Orthorhombic ZrVNiSi3 from first principles

ZrVNiSi3 was modelled from ZrTiNiSi3 (Amm2; itself made from TiSi2 by substitution) by replacing Ti by Hf, then replacing Hf by V.

How was it computed?
Structure relaxed by r2SCAN in our DFT code. Relaxed separately: the hybrid HSE06 (our DFT code), PBEsol (our DFT code) and the machine-learned potential MACE-MPA-0.

Computing times, on virtual CPUs of a shared AMD EPYC server
Method | k-points | One run
r2SCAN (our DFT code) | 9×10×9 | 77 s on 1 CPU
PBEsol (our DFT code) | 9×10×9 | 53 s on 1 CPU
r2SCAN+rVV10 (VASP) | 9×10×9 | not given
MS-B86bl (VASP) | 9×10×9 | not given
HSE06 (our DFT code) | 7×8×7 | 83 s on 4 CPUs
HSEsol (our DFT code) | 7×8×7 | 82 s on 4 CPUs
MACE-MPA-0 | n/a | under 1 s on 1 CPU
One run is the wall time to compute the 6-atom cell from scratch, at fixed geometry with those k-points, plus any analysis of its bands, orbitals and charges, which differs between methods.

The properties listed below are for a state with no moment on Ni. HSE06 tends to make a metal's bands too wide and its moments too large, so a GGA is often nearer to measurement. The density of states is a broadened average over interpolated bands, and can be 20% or more from the value at the Fermi level itself.

What does the calculation predict?
Formation energy (eV/atom): r2SCAN gives −0.474, HSE06 gives −0.512, PBEsol gives −0.554, MACE-MPA-0 gives −0.494
Volume per atom (Å³): r2SCAN gives 14.51, HSE06 gives 14.39, PBEsol gives 14.24, MACE-MPA-0 gives 14.37
Bulk modulus (GPa): HSE06 gives 153, PBEsol gives 152, MACE-MPA-0 gives 132
Density of states at E_F (states/eV per atom): r2SCAN gives 0.68, HSE06 gives 0.33, PBEsol gives 0.76
Shear modulus (GPa): PBEsol gives 68, MACE-MPA-0 gives 64
Debye temperature from elasticity (K): PBEsol gives 481, MACE-MPA-0 gives 468

It has no band gap in r2SCAN, and the states at the Fermi level are mainly V d and Ni d. It has none in HSE06 or HSEsol either.

What is known of its stability?
At 0 K, r2SCAN finds no imaginary vibration at the zone centre.

Where are the atoms?
{"space_group": "Amm2 (No. 38)", "abc_angstrom": [3.621, 3.67, 13.1], "angles": [90, 90, 90], "sites": [["Si", "2a", 0, 0, 0.4692], ["Si", "2b", 0.5, 0, 0.2262], ["Si", "2a", 0, 0, 0.7314], ["V", "2a", 0, 0, 0.0963], ["Ni", "2b", 0.5, 0, 0.5762], ["Zr", "2b", 0.5, 0, 0.9007]]}